Relaxed structures: CaCuTeF

Biaxial strain was applied to CaCuTeF in the (001) plane. Positive strain is tensile. Indices refer to the conventional cell of the ordered crystal (P4/nmm). The atoms and the rest of the lattice relaxed, so that the only stress is the imposed one.

CaCuTeF (P4/nmm), relaxed in PBEsol+SOC (our DFT code):
{"group": "P4/nmm", "origin": 2, "cell": {"a": 4.029, "c": 8.988}, "sites": [["Ca", "2c", 0.25, 0.25, 0.6379], ["Cu", "2a", 0.25, 0.75, 0], ["F", "2b", 0.25, 0.75, 0.5], ["Te", "2c", 0.25, 0.25, 0.1866]]}

CaCuTeF (P4/nmm), relaxed in vdW-DF3-opt2 (Quantum ESPRESSO):
{"group": "P4/nmm", "origin": 2, "cell": {"a": 4.05, "c": 9.075}, "sites": [["Ca", "2c", 0.25, 0.25, 0.6372], ["Cu", "2a", 0.25, 0.75, 0], ["F", "2b", 0.25, 0.75, 0.5], ["Te", "2c", 0.25, 0.25, 0.1895]]}

CaCuTeF (P4/nmm), relaxed in LAK (VASP):
{"group": "P4/nmm", "origin": 2, "cell": {"a": 4.099, "c": 9.279}, "sites": [["Ca", "2c", 0.25, 0.25, 0.6342], ["Cu", "2a", 0.25, 0.75, 0], ["F", "2b", 0.25, 0.75, 0.5], ["Te", "2c", 0.25, 0.25, 0.188]]}

CaCuTeF (P4/nmm), relaxed in r2SCANh (our DFT code):
{"group": "P4/nmm", "origin": 2, "cell": {"a": 4.066, "c": 9.114}, "sites": [["Ca", "2c", 0.25, 0.25, 0.6353], ["Cu", "2a", 0.25, 0.75, 0], ["F", "2b", 0.25, 0.75, 0.5], ["Te", "2c", 0.25, 0.25, 0.1861]]}

CaCuTeF (P4/nmm), relaxed in LDA (CP2K):
{"group": "P4/nmm", "origin": 2, "cell": {"a": 3.998, "c": 8.928}, "sites": [["Ca", "2c", 0.25, 0.25, 0.6381], ["Cu", "2a", 0.25, 0.75, 0], ["F", "2b", 0.25, 0.75, 0.5], ["Te", "2c", 0.25, 0.25, 0.1894]]}

CaCuTeF (P4/nmm), -1.5% biaxial strain in the (001) plane, relaxed in HSE06 (our DFT code):
{"group": "P4/nmm", "origin": 2, "cell": {"a": 4.023, "c": 9.322}, "sites": [["Ca", "2c", 0.25, 0.25, 0.6359], ["Cu", "2a", 0.25, 0.75, 0], ["F", "2b", 0.25, 0.75, 0.5], ["Te", "2c", 0.25, 0.25, 0.1865]]}

CaCuTeF (P4/nmm), -1.5% biaxial strain in the (001) plane, relaxed in PBEsol (GPAW):
{"group": "P4/nmm", "origin": 2, "cell": {"a": 3.975, "c": 9.145}, "sites": [["Ca", "2c", 0.25, 0.25, 0.6384], ["Cu", "2a", 0.25, 0.75, 0], ["F", "2b", 0.25, 0.75, 0.5], ["Te", "2c", 0.25, 0.25, 0.1866]]}

CaCuTeF (P4/nmm), -1.5% biaxial strain in the (001) plane, relaxed in r2SCAN (our DFT code):
{"group": "P4/nmm", "origin": 2, "cell": {"a": 4.004, "c": 9.265}, "sites": [["Ca", "2c", 0.25, 0.25, 0.6365], ["Cu", "2a", 0.25, 0.75, 0], ["F", "2b", 0.25, 0.75, 0.5], ["Te", "2c", 0.25, 0.25, 0.1861]]}

CaCuTeF (P4/nmm), -1.5% biaxial strain in the (001) plane, relaxed in PBEsol+SOC (our DFT code):
{"group": "P4/nmm", "origin": 2, "cell": {"a": 3.969, "c": 9.151}, "sites": [["Ca", "2c", 0.25, 0.25, 0.6381], ["Cu", "2a", 0.25, 0.75, 0], ["F", "2b", 0.25, 0.75, 0.5], ["Te", "2c", 0.25, 0.25, 0.1867]]}

CaCuTeF (P4/nmm), -1.5% biaxial strain in the (001) plane, relaxed in vdW-DF3-opt2 (Quantum ESPRESSO):
{"group": "P4/nmm", "origin": 2, "cell": {"a": 3.989, "c": 9.24}, "sites": [["Ca", "2c", 0.25, 0.25, 0.6374], ["Cu", "2a", 0.25, 0.75, 0], ["F", "2b", 0.25, 0.75, 0.5], ["Te", "2c", 0.25, 0.25, 0.1896]]}

CaCuTeF (P4/nmm), -1.5% biaxial strain in the (001) plane, relaxed in LAK (VASP):
{"group": "P4/nmm", "origin": 2, "cell": {"a": 4.038, "c": 9.428}, "sites": [["Ca", "2c", 0.25, 0.25, 0.635], ["Cu", "2a", 0.25, 0.75, 0], ["F", "2b", 0.25, 0.75, 0.5], ["Te", "2c", 0.25, 0.25, 0.1881]]}

CaCuTeF (P4/nmm), -1.5% biaxial strain in the (001) plane, relaxed in r2SCANh (our DFT code):
{"group": "P4/nmm", "origin": 2, "cell": {"a": 4.006, "c": 9.264}, "sites": [["Ca", "2c", 0.25, 0.25, 0.6359], ["Cu", "2a", 0.25, 0.75, 0], ["F", "2b", 0.25, 0.75, 0.5], ["Te", "2c", 0.25, 0.25, 0.1863]]}

CaCuTeF (P4/nmm), -1.5% biaxial strain in the (001) plane, relaxed in LDA (CP2K):
{"group": "P4/nmm", "origin": 2, "cell": {"a": 3.938, "c": 9.094}, "sites": [["Ca", "2c", 0.25, 0.25, 0.6382], ["Cu", "2a", 0.25, 0.75, 0], ["F", "2b", 0.25, 0.75, 0.5], ["Te", "2c", 0.25, 0.25, 0.1895]]}

CaCuTeF (P4/nmm), -0.75% biaxial strain in the (001) plane, relaxed in HSE06 (our DFT code):
{"group": "P4/nmm", "origin": 2, "cell": {"a": 4.054, "c": 9.249}, "sites": [["Ca", "2c", 0.25, 0.25, 0.6357], ["Cu", "2a", 0.25, 0.75, 0], ["F", "2b", 0.25, 0.75, 0.5], ["Te", "2c", 0.25, 0.25, 0.1864]]}

CaCuTeF (P4/nmm), -0.75% biaxial strain in the (001) plane, relaxed in PBEsol (GPAW):
{"group": "P4/nmm", "origin": 2, "cell": {"a": 4.005, "c": 9.063}, "sites": [["Ca", "2c", 0.25, 0.25, 0.6384], ["Cu", "2a", 0.25, 0.75, 0], ["F", "2b", 0.25, 0.75, 0.5], ["Te", "2c", 0.25, 0.25, 0.1866]]}

CaCuTeF (P4/nmm), -0.75% biaxial strain in the (001) plane, relaxed in r2SCAN (our DFT code):
{"group": "P4/nmm", "origin": 2, "cell": {"a": 4.034, "c": 9.188}, "sites": [["Ca", "2c", 0.25, 0.25, 0.6363], ["Cu", "2a", 0.25, 0.75, 0], ["F", "2b", 0.25, 0.75, 0.5], ["Te", "2c", 0.25, 0.25, 0.186]]}

CaCuTeF (P4/nmm), -0.75% biaxial strain in the (001) plane, relaxed in PBEsol+SOC (our DFT code):
{"group": "P4/nmm", "origin": 2, "cell": {"a": 3.999, "c": 9.069}, "sites": [["Ca", "2c", 0.25, 0.25, 0.6381], ["Cu", "2a", 0.25, 0.75, 0], ["F", "2b", 0.25, 0.75, 0.5], ["Te", "2c", 0.25, 0.25, 0.1866]]}

CaCuTeF (P4/nmm), -0.75% biaxial strain in the (001) plane, relaxed in vdW-DF3-opt2 (Quantum ESPRESSO):
{"group": "P4/nmm", "origin": 2, "cell": {"a": 4.019, "c": 9.158}, "sites": [["Ca", "2c", 0.25, 0.25, 0.6373], ["Cu", "2a", 0.25, 0.75, 0], ["F", "2b", 0.25, 0.75, 0.5], ["Te", "2c", 0.25, 0.25, 0.1896]]}

CaCuTeF (P4/nmm), -0.75% biaxial strain in the (001) plane, relaxed in LAK (VASP):
{"group": "P4/nmm", "origin": 2, "cell": {"a": 4.069, "c": 9.356}, "sites": [["Ca", "2c", 0.25, 0.25, 0.6347], ["Cu", "2a", 0.25, 0.75, 0], ["F", "2b", 0.25, 0.75, 0.5], ["Te", "2c", 0.25, 0.25, 0.188]]}

CaCuTeF (P4/nmm), -0.75% biaxial strain in the (001) plane, relaxed in r2SCANh (our DFT code):
{"group": "P4/nmm", "origin": 2, "cell": {"a": 4.036, "c": 9.189}, "sites": [["Ca", "2c", 0.25, 0.25, 0.6356], ["Cu", "2a", 0.25, 0.75, 0], ["F", "2b", 0.25, 0.75, 0.5], ["Te", "2c", 0.25, 0.25, 0.1862]]}

CaCuTeF (P4/nmm), -0.75% biaxial strain in the (001) plane, relaxed in LDA (CP2K):
{"group": "P4/nmm", "origin": 2, "cell": {"a": 3.968, "c": 9.011}, "sites": [["Ca", "2c", 0.25, 0.25, 0.6382], ["Cu", "2a", 0.25, 0.75, 0], ["F", "2b", 0.25, 0.75, 0.5], ["Te", "2c", 0.25, 0.25, 0.1894]]}

CaCuTeF (P4/nmm), +0.75% biaxial strain in the (001) plane, relaxed in HSE06 (our DFT code):
{"group": "P4/nmm", "origin": 2, "cell": {"a": 4.115, "c": 9.1}, "sites": [["Ca", "2c", 0.25, 0.25, 0.635], ["Cu", "2a", 0.25, 0.75, 0], ["F", "2b", 0.25, 0.75, 0.5], ["Te", "2c", 0.25, 0.25, 0.1863]]}

CaCuTeF (P4/nmm), +0.75% biaxial strain in the (001) plane, relaxed in PBEsol (GPAW):
{"group": "P4/nmm", "origin": 2, "cell": {"a": 4.066, "c": 8.897}, "sites": [["Ca", "2c", 0.25, 0.25, 0.638], ["Cu", "2a", 0.25, 0.75, 0], ["F", "2b", 0.25, 0.75, 0.5], ["Te", "2c", 0.25, 0.25, 0.1865]]}

CaCuTeF (P4/nmm), +0.75% biaxial strain in the (001) plane, relaxed in r2SCAN (our DFT code):
{"group": "P4/nmm", "origin": 2, "cell": {"a": 4.095, "c": 9.032}, "sites": [["Ca", "2c", 0.25, 0.25, 0.6357], ["Cu", "2a", 0.25, 0.75, 0], ["F", "2b", 0.25, 0.75, 0.5], ["Te", "2c", 0.25, 0.25, 0.1858]]}

CaCuTeF (P4/nmm), +0.75% biaxial strain in the (001) plane, relaxed in PBEsol+SOC (our DFT code):
{"group": "P4/nmm", "origin": 2, "cell": {"a": 4.059, "c": 8.905}, "sites": [["Ca", "2c", 0.25, 0.25, 0.6377], ["Cu", "2a", 0.25, 0.75, 0], ["F", "2b", 0.25, 0.75, 0.5], ["Te", "2c", 0.25, 0.25, 0.1865]]}

CaCuTeF (P4/nmm), +0.75% biaxial strain in the (001) plane, relaxed in vdW-DF3-opt2 (Quantum ESPRESSO):
{"group": "P4/nmm", "origin": 2, "cell": {"a": 4.08, "c": 8.99}, "sites": [["Ca", "2c", 0.25, 0.25, 0.637], ["Cu", "2a", 0.25, 0.75, 0], ["F", "2b", 0.25, 0.75, 0.5], ["Te", "2c", 0.25, 0.25, 0.1895]]}

CaCuTeF (P4/nmm), +0.75% biaxial strain in the (001) plane, relaxed in LAK (VASP):
{"group": "P4/nmm", "origin": 2, "cell": {"a": 4.13, "c": 9.216}, "sites": [["Ca", "2c", 0.25, 0.25, 0.6335], ["Cu", "2a", 0.25, 0.75, 0], ["F", "2b", 0.25, 0.75, 0.5], ["Te", "2c", 0.25, 0.25, 0.1877]]}

CaCuTeF (P4/nmm), +0.75% biaxial strain in the (001) plane, relaxed in r2SCANh (our DFT code):
{"group": "P4/nmm", "origin": 2, "cell": {"a": 4.097, "c": 9.037}, "sites": [["Ca", "2c", 0.25, 0.25, 0.6349], ["Cu", "2a", 0.25, 0.75, 0], ["F", "2b", 0.25, 0.75, 0.5], ["Te", "2c", 0.25, 0.25, 0.186]]}

CaCuTeF (P4/nmm), +0.75% biaxial strain in the (001) plane, relaxed in LDA (CP2K):
{"group": "P4/nmm", "origin": 2, "cell": {"a": 4.028, "c": 8.844}, "sites": [["Ca", "2c", 0.25, 0.25, 0.6379], ["Cu", "2a", 0.25, 0.75, 0], ["F", "2b", 0.25, 0.75, 0.5], ["Te", "2c", 0.25, 0.25, 0.1893]]}

CaCuTeF (P4/nmm), +1.5% biaxial strain in the (001) plane, relaxed in HSE06 (our DFT code):
{"group": "P4/nmm", "origin": 2, "cell": {"a": 4.146, "c": 9.025}, "sites": [["Ca", "2c", 0.25, 0.25, 0.6346], ["Cu", "2a", 0.25, 0.75, 0], ["F", "2b", 0.25, 0.75, 0.5], ["Te", "2c", 0.25, 0.25, 0.1862]]}

CaCuTeF (P4/nmm), +1.5% biaxial strain in the (001) plane, relaxed in PBEsol (GPAW):
{"group": "P4/nmm", "origin": 2, "cell": {"a": 4.096, "c": 8.814}, "sites": [["Ca", "2c", 0.25, 0.25, 0.6377], ["Cu", "2a", 0.25, 0.75, 0], ["F", "2b", 0.25, 0.75, 0.5], ["Te", "2c", 0.25, 0.25, 0.1865]]}

CaCuTeF (P4/nmm), +1.5% biaxial strain in the (001) plane, relaxed in r2SCAN (our DFT code):
{"group": "P4/nmm", "origin": 2, "cell": {"a": 4.126, "c": 8.954}, "sites": [["Ca", "2c", 0.25, 0.25, 0.6353], ["Cu", "2a", 0.25, 0.75, 0], ["F", "2b", 0.25, 0.75, 0.5], ["Te", "2c", 0.25, 0.25, 0.1857]]}

CaCuTeF (P4/nmm), +1.5% biaxial strain in the (001) plane, relaxed in PBEsol+SOC (our DFT code):
{"group": "P4/nmm", "origin": 2, "cell": {"a": 4.09, "c": 8.822}, "sites": [["Ca", "2c", 0.25, 0.25, 0.6374], ["Cu", "2a", 0.25, 0.75, 0], ["F", "2b", 0.25, 0.75, 0.5], ["Te", "2c", 0.25, 0.25, 0.1865]]}

CaCuTeF (P4/nmm), +1.5% biaxial strain in the (001) plane, relaxed in vdW-DF3-opt2 (Quantum ESPRESSO):
{"group": "P4/nmm", "origin": 2, "cell": {"a": 4.11, "c": 8.907}, "sites": [["Ca", "2c", 0.25, 0.25, 0.6367], ["Cu", "2a", 0.25, 0.75, 0], ["F", "2b", 0.25, 0.75, 0.5], ["Te", "2c", 0.25, 0.25, 0.1894]]}

CaCuTeF (P4/nmm), +1.5% biaxial strain in the (001) plane, relaxed in LAK (VASP):
{"group": "P4/nmm", "origin": 2, "cell": {"a": 4.161, "c": 9.151}, "sites": [["Ca", "2c", 0.25, 0.25, 0.6327], ["Cu", "2a", 0.25, 0.75, 0], ["F", "2b", 0.25, 0.75, 0.5], ["Te", "2c", 0.25, 0.25, 0.1876]]}

CaCuTeF (P4/nmm), +1.5% biaxial strain in the (001) plane, relaxed in r2SCANh (our DFT code):
{"group": "P4/nmm", "origin": 2, "cell": {"a": 4.128, "c": 8.959}, "sites": [["Ca", "2c", 0.25, 0.25, 0.6345], ["Cu", "2a", 0.25, 0.75, 0], ["F", "2b", 0.25, 0.75, 0.5], ["Te", "2c", 0.25, 0.25, 0.186]]}

CaCuTeF (P4/nmm), +1.5% biaxial strain in the (001) plane, relaxed in LDA (CP2K):
{"group": "P4/nmm", "origin": 2, "cell": {"a": 4.058, "c": 8.759}, "sites": [["Ca", "2c", 0.25, 0.25, 0.6376], ["Cu", "2a", 0.25, 0.75, 0], ["F", "2b", 0.25, 0.75, 0.5], ["Te", "2c", 0.25, 0.25, 0.1893]]}

CaCuTeF (P4/nmm), +1.5% biaxial strain in the (001) plane, other dimensions held, relaxed in HSE06 (our DFT code):
{"group": "P4/nmm", "origin": 2, "cell": {"a": 4.146, "c": 9.175}, "sites": [["Ca", "2c", 0.25, 0.25, 0.6341], ["Cu", "2a", 0.25, 0.75, 0], ["F", "2b", 0.25, 0.75, 0.5], ["Te", "2c", 0.25, 0.25, 0.1851]]}

CaCuTeF (P4/nmm), +1.5% biaxial strain in the (001) plane, other dimensions held, relaxed in PBEsol (GPAW):
{"group": "P4/nmm", "origin": 2, "cell": {"a": 4.096, "c": 8.98}, "sites": [["Ca", "2c", 0.25, 0.25, 0.6369], ["Cu", "2a", 0.25, 0.75, 0], ["F", "2b", 0.25, 0.75, 0.5], ["Te", "2c", 0.25, 0.25, 0.1849]]}

CaCuTeF (P4/nmm), +1.5% biaxial strain in the (001) plane, other dimensions held, relaxed in r2SCAN (our DFT code):
{"group": "P4/nmm", "origin": 2, "cell": {"a": 4.126, "c": 9.111}, "sites": [["Ca", "2c", 0.25, 0.25, 0.6347], ["Cu", "2a", 0.25, 0.75, 0], ["F", "2b", 0.25, 0.75, 0.5], ["Te", "2c", 0.25, 0.25, 0.1845]]}

CaCuTeF (P4/nmm), +1.5% biaxial strain in the (001) plane, other dimensions held, relaxed in PBEsol+SOC (our DFT code):
{"group": "P4/nmm", "origin": 2, "cell": {"a": 4.09, "c": 8.987}, "sites": [["Ca", "2c", 0.25, 0.25, 0.6367], ["Cu", "2a", 0.25, 0.75, 0], ["F", "2b", 0.25, 0.75, 0.5], ["Te", "2c", 0.25, 0.25, 0.185]]}

CaCuTeF (P4/nmm), +1.5% biaxial strain in the (001) plane, other dimensions held, relaxed in vdW-DF3-opt2 (Quantum ESPRESSO):
{"group": "P4/nmm", "origin": 2, "cell": {"a": 4.11, "c": 9.075}, "sites": [["Ca", "2c", 0.25, 0.25, 0.6359], ["Cu", "2a", 0.25, 0.75, 0], ["F", "2b", 0.25, 0.75, 0.5], ["Te", "2c", 0.25, 0.25, 0.188]]}

CaCuTeF (P4/nmm), +1.5% biaxial strain in the (001) plane, other dimensions held, relaxed in LAK (VASP):
{"group": "P4/nmm", "origin": 2, "cell": {"a": 4.161, "c": 9.278}, "sites": [["Ca", "2c", 0.25, 0.25, 0.6324], ["Cu", "2a", 0.25, 0.75, 0], ["F", "2b", 0.25, 0.75, 0.5], ["Te", "2c", 0.25, 0.25, 0.1867]]}

CaCuTeF (P4/nmm), +1.5% biaxial strain in the (001) plane, other dimensions held, relaxed in r2SCANh (our DFT code):
{"group": "P4/nmm", "origin": 2, "cell": {"a": 4.128, "c": 9.112}, "sites": [["Ca", "2c", 0.25, 0.25, 0.634], ["Cu", "2a", 0.25, 0.75, 0], ["F", "2b", 0.25, 0.75, 0.5], ["Te", "2c", 0.25, 0.25, 0.1848]]}

CaCuTeF (P4/nmm), +1.5% biaxial strain in the (001) plane, other dimensions held, relaxed in LDA (CP2K):
{"group": "P4/nmm", "origin": 2, "cell": {"a": 4.058, "c": 8.928}, "sites": [["Ca", "2c", 0.25, 0.25, 0.6367], ["Cu", "2a", 0.25, 0.75, 0], ["F", "2b", 0.25, 0.75, 0.5], ["Te", "2c", 0.25, 0.25, 0.1878]]}
